Relaxed structures: BaYbPBr

Films of BaYbPBr with (11-20) faces were cut to different thicknesses. Each has the bulk's composition, and bare surfaces. Indices refer to the conventional cell of the ordered crystal (R3m). The in-plane lattice was held at the bulk's, and all atoms relaxed.

The (11-20) surface of BaYbPBr (R3m), 4.4 Å film, relaxed in PBE (VASP):
8
Lattice="7.942 -0.0001 0 -2.4871 7.2853 0 0 0 15.2222" pbc="T T F"
Ba 1.03 1.971 6.435
Br 1.734 6.998 6.517
P 6.564 3.845 6.68
Yb 4.309 5.399 7.141
Yb 5.553 1.756 8.081
P 7.808 0.202 8.542
Br 2.977 3.356 8.706
Ba -0.214 5.613 8.787

The (11-20) surface of BaYbPBr (R3m), 6.7 Å film, relaxed in PBE (VASP):
12
Lattice="7.942 -0.0001 0 -2.4871 7.2853 0 0 0 17.4444" pbc="T T F"
Ba 0.796 1.892 6.32
Br 2.002 7.115 6.548
P 6.435 3.689 6.579
Yb 4.367 5.436 6.948
P 7.855 0.113 8.722
Yb 5.596 1.961 8.722
Br 2.807 3.518 8.722
Ba -0.06 5.498 8.722
Yb 4.367 5.436 10.497
P 6.435 3.689 10.865
Br 2.002 7.115 10.896
Ba 0.796 1.892 11.125

The (11-20) surface of BaYbPBr (R3m), 8.9 Å film, relaxed in PBE (VASP):
16
Lattice="7.942 -0.0001 0 -2.4871 7.2853 0 0 0 19.6666" pbc="T T F"
Ba 0.843 1.812 6.337
P 6.467 3.699 6.525
Br 1.937 7.204 6.628
Yb 4.325 5.409 7.017
Yb 5.661 1.997 8.577
Br 2.839 3.483 8.57
Ba -0.107 5.472 8.602
P 7.796 0.064 8.713
P 6.553 3.707 10.954
Ba 1.137 1.83 11.065
Yb 4.417 5.639 11.089
Br 1.595 7.126 11.097
Yb 5.568 1.767 12.649
Br 3.181 3.561 13.039
P 7.711 0.056 13.142
Ba -0.4 5.455 13.33
